Relaxed structures: Be3Al

In Be3Al, every Al atom was replaced by Ga, In or Sn. Each began in the structure of Be3Al, and the atoms and the lattice relaxed within its symmetry.

Be3Al (P-6m2), unstable to distortion according to a learned potential, relaxed in PBEsol:
{"group": "P-6m2", "cell": {"a": 2.478, "c": 8.121}, "sites": [["Al", "1b", 0, 0, 0.5], ["Be", "1a", 0, 0, 0], ["Be", "2h", "1/3", "2/3", 0.2146]]}

Be3Ga (P-6m2), unstable to distortion according to a learned potential, relaxed in PBEsol:
{"group": "P-6m2", "cell": {"a": 2.451, "c": 8.447}, "sites": [["Be", "1a", 0, 0, 0], ["Be", "2h", "1/3", "2/3", 0.2062], ["Ga", "1b", 0, 0, 0.5]]}

Be3Sn (P-6m2), unstable to distortion according to a learned potential, relaxed in PBEsol:
{"group": "P-6m2", "cell": {"a": 2.942, "c": 7.515}, "sites": [["Be", "1a", 0, 0, 0], ["Be", "2h", "1/3", "2/3", 0.1934], ["Sn", "1b", 0, 0, 0.5]]}

Be3In (P-6m2), held on the lattice of Be3Al, relaxed in PBEsol:
{"group": "P-6m2", "cell": {"a": 2.477, "c": 8.128}, "sites": [["Be", "1a", 0, 0, 0], ["Be", "2h", "1/3", "2/3", 0.1966], ["In", "1b", 0, 0, 0.5]]}
